Relaxed structures: Al6P2As3Sb

In Al6P2As3Sb, one P atom in 8 (site 2 of 2) was replaced by Si or S. All runs used one cell of 48 atoms, in which the atoms and the lattice relaxed.

Al6P2As3Sb (Pm), relaxed in r2SCAN (our DFT code):
{"group": "Pm", "cell": {"a": 5.683, "b": 4.023, "c": 12.091, "beta": 90.02}, "sites": [["Al", "1a", 0.0008, 0, 0.6627], ["Al", "1a", 0.0148, 0, 0.3313], ["Al", "1a", 0.9629, 0, 0.007], ["Al", "1b", 0.4994, 0.5, 0.4935], ["Al", "1b", 0.5026, 0.5, 0.822], ["Al", "1b", 0.5166, 0.5, 0.1836], ["As", "1a", 0.7492, 0, 0.8287], ["As", "1a", 0.7521, 0, 0.495], ["As", "1b", 0.2491, 0.5, 0.6589], ["P", "1a", 0.75, 0, 0.1774], ["P", "1b", 0.2509, 0.5, 0.3352], ["Sb", "1b", 0.2516, 0.5, 0.0047]]}

Si substituting for P (site 2 of 2) in Al6P2As3Sb (Pm), 1 in 8, relaxed in r2SCAN (our DFT code):
48
Lattice="-5.7349 8.0149 0.004 -5.7349 -8.0149 0.004 5.7265 0 12.0825" pbc="T T T"
Sb -4.275 -2.028 0.047
Sb -4.272 -6.011 0.071
Al -5.989 -4.017 0.102
Sb -10.01 -1.979 0.051
Al -5.959 -0.016 0.08
Al -0.254 0.01 0.098
Sb -4.278 2.004 0.063
Al -5.959 4.023 0.08
P -7.202 -3.986 2.147
P -7.141 -0.013 2.137
P -1.467 -0.022 2.143
P -7.141 4.021 2.137
Al -8.524 -1.986 2.239
Al -2.789 -2.021 2.235
Al -2.768 2.004 2.244
Al -8.458 2.004 2.26
Si -4.334 -6.011 4.044
Al -5.665 -3.987 4.013
Al -5.642 0.002 4.016
Al 0.07 -0.021 4.009
Al -5.642 4.005 4.016
P -4.305 -1.985 4.059
P -4.298 2.004 4.06
P -4.305 5.992 4.059
Al -2.842 -6.011 5.955
As -1.406 -3.998 5.994
Al -2.885 -2.015 5.971
As -7.141 -0.009 5.998
As -1.45 -0.02 5.991
Al -2.864 2.004 5.966
As -1.45 4.027 5.991
Al -2.885 6.023 5.971
Al 0.013 -3.996 8.006
As -4.313 -2.021 7.973
As 1.422 -1.987 7.969
Al -5.722 -0.011 8.01
Al -0.005 0.01 7.993
As -4.314 2.004 7.962
As 1.43 2.004 7.959
Al -0.005 3.997 7.993
Al -2.852 -2.003 9.922
Al 2.883 -2.005 9.918
Al -2.866 2.004 9.926
Al 2.873 2.004 9.923
As -1.439 -4.012 10.012
As -1.441 0.005 10.009
As 4.296 0.004 10.008
As -1.441 4.003 10.009

Si substituting for P (site 2 of 2) in Al6P2As3Sb (Pm), 1 in 8, relaxed in PBEsol (our DFT code):
48
Lattice="-5.7202 8.0114 0.0052 -5.7202 -8.0114 0.0052 5.7091 0 12.0564" pbc="T T T"
Sb -4.261 -6.009 0.083
Al -5.972 -4.017 0.11
Sb -9.984 -1.975 0.056
Sb -4.263 -2.031 0.05
Al -5.937 -0.017 0.084
Al -0.252 0.012 0.105
Sb -4.266 2.003 0.071
Al -5.937 4.023 0.084
P -7.188 -3.982 2.148
P -7.123 -0.013 2.135
P -1.468 -0.024 2.143
P -7.123 4.019 2.135
Al -8.502 -1.982 2.237
Al -2.781 -2.024 2.232
Al -2.756 2.003 2.244
Al -8.429 2.003 2.262
Si -4.332 -6.009 4.031
Al -5.65 -3.979 4.002
P -4.299 -1.983 4.049
Al -5.624 0.004 4.004
Al 0.07 -0.027 3.997
Al -5.624 4.002 4.004
P -4.299 5.989 4.049
P -4.292 2.003 4.05
Al -2.834 -6.009 5.935
Al -2.856 2.003 5.949
As -1.404 -3.997 5.976
Al -2.881 -2.016 5.956
As -7.124 -0.009 5.981
As -1.449 -0.022 5.972
As -1.449 4.027 5.972
Al -2.881 6.022 5.956
As 1.414 -1.983 7.95
As -4.306 2.003 7.942
As 1.426 2.003 7.933
Al 0.011 -3.994 7.991
As -4.306 -2.022 7.955
Al -5.71 -0.012 7.996
Al -0.01 0.013 7.976
Al -0.01 3.993 7.976
Al -2.846 -2.001 9.905
Al 2.874 -2.005 9.899
Al -2.868 2.003 9.912
Al 2.858 2.003 9.906
As -1.436 -4.012 9.995
As -1.439 0.008 9.992
As 4.284 0.006 9.989
As -1.439 3.998 9.992

S substituting for P (site 2 of 2) in Al6P2As3Sb (Pm), 1 in 8, relaxed in r2SCAN (our DFT code):
48
Lattice="-5.644 8.0693 0.0017 -5.644 -8.0693 0.0017 5.6404 0 12.0992" pbc="T T T"
Sb -4.234 -6.052 0.062
Al -5.855 -4.027 0.08
Sb -4.223 -2.007 0.069
Al -5.863 0.012 0.094
Al -0.211 -0.007 0.079
Sb -4.218 2.017 0.054
Al -5.863 4.023 0.094
Sb -4.223 6.042 0.069
P -7.05 -4.048 2.149
P -1.406 0.013 2.148
Al -8.36 -2.026 2.235
Al -2.716 -2.009 2.233
P -7.068 0.002 2.167
Al -8.345 2.017 2.179
Al -2.732 2.017 2.223
P -7.068 4.032 2.167
Al -5.596 -3.949 4.012
Al 0.048 -0.086 4.01
Al -5.555 0.006 4.008
Al -5.555 4.029 4.008
S -4.226 -6.052 4.059
P -4.225 -2.005 4.057
P -4.233 2.017 4.056
P -4.225 6.04 4.057
Al -2.794 -6.052 6.016
As -1.408 -4.032 5.974
Al -2.821 -2.009 5.967
As -7.052 -0.003 5.976
As -1.393 0.012 5.992
Al -2.834 2.017 5.969
As -1.393 4.023 5.992
Al -2.821 6.044 5.967
Al -0.001 -4.043 8.016
As -4.241 -2.007 7.967
As 1.403 -2.027 7.966
Al -5.645 0.009 8.017
Al 0.006 -0.011 8.026
As -4.237 2.017 7.977
As 1.391 2.017 7.96
Al 0.006 4.046 8.026
Al -2.817 -2.017 9.949
Al 2.827 -2.018 9.947
Al -2.799 2.017 9.95
Al 2.842 2.017 9.936
As -1.42 -4.031 10.022
As -1.418 -0.003 10.031
As 4.224 -0.003 10.021
As -1.418 4.038 10.031

S substituting for P (site 2 of 2) in Al6P2As3Sb (Pm), 1 in 8, relaxed in PBEsol (our DFT code):
48
Lattice="-5.6327 8.0599 0.0019 -5.6327 -8.0599 0.0019 5.6287 0 12.0792" pbc="T T T"
Sb -4.227 -6.045 0.066
Al -5.846 -4.019 0.085
Sb -4.211 -2.003 0.076
Al -5.856 0.012 0.101
Al -0.213 -0.011 0.083
Sb -4.209 2.015 0.056
Al -5.856 4.018 0.101
Sb -4.211 6.033 0.076
P -7.036 -4.046 2.149
P -1.403 0.016 2.147
Al -8.336 -2.026 2.236
Al -2.703 -2.004 2.234
P -7.056 0.001 2.169
Al -8.327 2.015 2.183
Al -2.724 2.015 2.222
P -7.056 4.028 2.169
S -4.222 -6.045 4.049
Al -5.576 -3.952 4.003
P -4.217 -2.003 4.048
Al 0.057 -0.078 4.001
Al -5.538 0.005 3.998
P -4.227 2.015 4.047
Al -5.538 4.025 3.998
P -4.217 6.033 4.048
Al -2.789 -6.045 5.995
As -1.404 -4.026 5.958
Al -2.813 -2.005 5.952
As -7.037 -0.004 5.96
As -1.389 0.014 5.979
Al -2.829 2.015 5.954
As -1.389 4.016 5.979
Al -2.813 6.035 5.952
As -4.234 -2.003 7.949
As 1.399 -2.027 7.947
As 1.385 2.015 7.941
Al -0.006 -4.04 8.001
Al -5.638 0.01 8.003
Al 0.004 -0.013 8.013
As -4.23 2.015 7.961
Al 0.004 4.043 8.013
Al -2.816 -2.014 9.933
Al 2.816 -2.016 9.931
Al -2.796 2.015 9.936
Al 2.832 2.015 9.917
As -1.418 -4.026 10.008
As -1.416 -0.004 10.019
As 4.214 -0.004 10.007
As -1.416 4.034 10.019

S substituting for P (site 2 of 2) in Al6P2As3Sb (Pm), 1 in 8, relaxed in HSE06 (VASP):
48
Lattice="-5.6549 8.0526 -0.0009 -5.6549 -8.0526 -0.0009 5.6568 0 12.0701" pbc="T T T"
Sb -4.244 -6.039 0.066
Al -5.869 -4.019 0.077
Sb -4.234 -2.003 0.07
Al -5.878 0.012 0.091
Al -0.215 -0.007 0.078
Sb -4.228 2.013 0.051
Al -5.878 4.014 0.091
Sb -4.234 6.029 0.07
P -7.064 -4.038 2.137
P -1.409 0.012 2.138
Al -8.369 -2.02 2.225
Al -2.714 -2.006 2.226
P -7.078 0.001 2.158
Al -8.354 2.013 2.173
Al -2.733 2.013 2.213
P -7.078 4.025 2.158
S -4.229 -6.039 4.046
Al -5.613 -3.937 3.996
P -4.228 -2.003 4.043
Al 0.042 -0.09 3.996
Al -5.564 0.002 3.992
P -4.236 2.013 4.042
Al -5.564 4.024 3.992
P -4.228 6.03 4.043
Al -2.82 -2.006 5.947
Al -2.82 6.032 5.947
Al -2.79 -6.039 5.994
As -1.404 -4.022 5.957
As -7.059 -0.004 5.957
As -1.394 0.012 5.978
Al -2.836 2.013 5.953
As -1.394 4.014 5.978
As -4.244 -2.004 7.944
As 1.41 -2.023 7.945
As 1.396 2.013 7.936
Al -0.001 -4.034 7.996
Al -5.656 0.008 7.995
Al 0.007 -0.011 8.006
As -4.244 2.013 7.957
Al 0.007 4.037 8.006
Al -2.817 -2.013 9.923
Al 2.838 -2.014 9.924
Al -2.799 2.013 9.926
Al 2.853 2.013 9.908
As -1.42 -4.023 9.998
As -1.419 -0.004 10.006
As 4.234 -0.003 9.999
As -1.419 4.03 10.006
